Relaxed structures: InAlPAs

In InAlPAs, every Al atom was replaced by B or Ga. Each began in the structure of InAlPAs, and the atoms and the lattice relaxed within its symmetry.

InAlPAs (P3m1), relaxed in LDA (Quantum ESPRESSO):
{"group": "P3m1", "cell": {"a": 4.042, "c": 6.638}, "sites": [["Al", "1a", 0, 0, 0.5059], ["As", "1c", "2/3", "1/3", 0.3884], ["In", "1c", "2/3", "1/3", 0.9956], ["P", "1a", 0, 0, 0.8601]]}

InBPAs (P3m1), relaxed in r2SCAN (VASP):
{"group": "P3m1", "cell": {"a": 3.743, "c": 6.4}, "sites": [["As", "1c", "2/3", "1/3", 0.4109], ["B", "1a", 0, 0, 0.5155], ["In", "1c", "2/3", "1/3", 0.0025], ["P", "1a", 0, 0, 0.8211]]}

InBPAs (P3m1), relaxed in LDA (Quantum ESPRESSO):
{"group": "P3m1", "cell": {"a": 3.68, "c": 6.341}, "sites": [["As", "1c", "2/3", "1/3", 0.4118], ["B", "1a", 0, 0, 0.5138], ["In", "1c", "2/3", "1/3", 0.0049], ["P", "1a", 0, 0, 0.8195]]}

InGaPAs (P3m1), relaxed in r2SCAN (VASP):
{"group": "P3m1", "cell": {"a": 4.08, "c": 6.729}, "sites": [["As", "1c", "2/3", "1/3", 0.3879], ["Ga", "1a", 0, 0, 0.5077], ["In", "1c", "2/3", "1/3", 0.9949], ["P", "1a", 0, 0, 0.8595]]}

InGaPAs (P3m1), held on the lattice of InAlPAs, relaxed in r2SCAN (VASP):
{"group": "P3m1", "cell": {"a": 4.084, "c": 6.712}, "sites": [["As", "1c", "2/3", "1/3", 0.3881], ["Ga", "1a", 0, 0, 0.5075], ["In", "1c", "2/3", "1/3", 0.9946], ["P", "1a", 0, 0, 0.8598]]}

InGaPAs (P3m1), held on the lattice of InAlPAs, relaxed in PBEsol (VASP):
{"group": "P3m1", "cell": {"a": 4.078, "c": 6.693}, "sites": [["As", "1c", "2/3", "1/3", 0.3881], ["Ga", "1a", 0, 0, 0.5073], ["In", "1c", "2/3", "1/3", 0.9945], ["P", "1a", 0, 0, 0.8601]]}

InGaPAs (P3m1), held on the lattice of InAlPAs, relaxed in LDA (Quantum ESPRESSO):
{"group": "P3m1", "cell": {"a": 4.042, "c": 6.637}, "sites": [["As", "1c", "2/3", "1/3", 0.388], ["Ga", "1a", 0, 0, 0.5071], ["In", "1c", "2/3", "1/3", 0.9947], ["P", "1a", 0, 0, 0.8602]]}
